Relaxed structures: Ag3In

In Ag3In, one In atom in 8 was replaced by Cu or Bi. All runs used one cell of 32 atoms, in which the atoms and the lattice relaxed.

Ag3In (Pm-3m), relaxed in r2SCAN+SOC:
{"group": "Pm-3m", "cell": {"a": 4.183}, "sites": [["Ag", "3c", 0, 0.5, 0.5], ["In", "1a", 0, 0, 0]]}

Ag3In (Pm-3m), relaxed in HISS:
{"group": "Pm-3m", "cell": {"a": 4.203}, "sites": [["Ag", "3c", 0, 0.5, 0.5], ["In", "1a", 0, 0, 0]]}

Cu substituting for In in Ag3In (Pm-3m), 1 in 8, relaxed in r2SCAN:
{"group": "Pm-3m", "cell": {"a": 8.328}, "sites": [["Ag", "12i", 0, 0.2446, 0.2446], ["Ag", "12j", 0.2492, 0.2492, 0.5], ["Cu", "1a", 0, 0, 0], ["In", "1b", 0.5, 0.5, 0.5], ["In", "3c", 0, 0.5, 0.5], ["In", "3d", 0, 0, 0.5]]}

Cu substituting for In in Ag3In (Pm-3m), 1 in 8, relaxed in PBEsol:
{"group": "Pm-3m", "cell": {"a": 8.237}, "sites": [["Ag", "12i", 0, 0.2448, 0.2448], ["Ag", "12j", 0.2493, 0.2493, 0.5], ["Cu", "1a", 0, 0, 0], ["In", "1b", 0.5, 0.5, 0.5], ["In", "3c", 0, 0.5, 0.5], ["In", "3d", 0, 0, 0.5]]}

Cu substituting for In in Ag3In (Pm-3m), 1 in 8, relaxed in r2SCAN+SOC:
{"group": "Pm-3m", "cell": {"a": 8.323}, "sites": [["Ag", "12i", 0, 0.2446, 0.2446], ["Ag", "12j", 0.2492, 0.2492, 0.5], ["Cu", "1a", 0, 0, 0], ["In", "1b", 0.5, 0.5, 0.5], ["In", "3c", 0, 0.5, 0.5], ["In", "3d", 0, 0, 0.5]]}

Cu substituting for In in Ag3In (Pm-3m), 1 in 8, relaxed in HSE06:
{"group": "Pm-3m", "cell": {"a": 8.383}, "sites": [["Ag", "12i", 0, 0.2454, 0.2454], ["Ag", "12j", 0.2494, 0.2494, 0.5], ["Cu", "1a", 0, 0, 0], ["In", "1b", 0.5, 0.5, 0.5], ["In", "3c", 0, 0.5, 0.5], ["In", "3d", 0, 0, 0.5]]}

Cu substituting for In in Ag3In (Pm-3m), 1 in 8, relaxed in HISS:
{"group": "Pm-3m", "cell": {"a": 8.372}, "sites": [["Ag", "12i", 0, 0.2457, 0.2457], ["Ag", "12j", 0.2494, 0.2494, 0.5], ["Cu", "1a", 0, 0, 0], ["In", "1b", 0.5, 0.5, 0.5], ["In", "3c", 0, 0.5, 0.5], ["In", "3d", 0, 0, 0.5]]}

Bi substituting for In in Ag3In (Pm-3m), 1 in 8, relaxed in r2SCAN:
{"group": "Pm-3m", "cell": {"a": 8.422}, "sites": [["Ag", "12i", 0, 0.2557, 0.2557], ["Ag", "12j", 0.2507, 0.2507, 0.5], ["Bi", "1a", 0, 0, 0], ["In", "1b", 0.5, 0.5, 0.5], ["In", "3c", 0, 0.5, 0.5], ["In", "3d", 0, 0, 0.5]]}

Bi substituting for In in Ag3In (Pm-3m), 1 in 8, relaxed in PBEsol:
{"group": "Pm-3m", "cell": {"a": 8.323}, "sites": [["Ag", "12i", 0, 0.2552, 0.2552], ["Ag", "12j", 0.2507, 0.2507, 0.5], ["Bi", "1a", 0, 0, 0], ["In", "1b", 0.5, 0.5, 0.5], ["In", "3c", 0, 0.5, 0.5], ["In", "3d", 0, 0, 0.5]]}

Bi substituting for In in Ag3In (Pm-3m), 1 in 8, relaxed in r2SCAN+SOC:
{"group": "Pm-3m", "cell": {"a": 8.42}, "sites": [["Ag", "12i", 0, 0.256, 0.256], ["Ag", "12j", 0.2508, 0.2508, 0.5], ["Bi", "1a", 0, 0, 0], ["In", "1b", 0.5, 0.5, 0.5], ["In", "3c", 0, 0.5, 0.5], ["In", "3d", 0, 0, 0.5]]}

Bi substituting for In in Ag3In (Pm-3m), 1 in 8, relaxed in HSE06:
{"group": "Pm-3m", "cell": {"a": 8.476}, "sites": [["Ag", "12i", 0, 0.2551, 0.2551], ["Ag", "12j", 0.2506, 0.2506, 0.5], ["Bi", "1a", 0, 0, 0], ["In", "1b", 0.5, 0.5, 0.5], ["In", "3c", 0, 0.5, 0.5], ["In", "3d", 0, 0, 0.5]]}

Bi substituting for In in Ag3In (Pm-3m), 1 in 8, relaxed in HISS:
{"group": "Pm-3m", "cell": {"a": 8.463}, "sites": [["Ag", "12i", 0, 0.255, 0.255], ["Ag", "12j", 0.2505, 0.2505, 0.5], ["Bi", "1a", 0, 0, 0], ["In", "1b", 0.5, 0.5, 0.5], ["In", "3c", 0, 0.5, 0.5], ["In", "3d", 0, 0, 0.5]]}
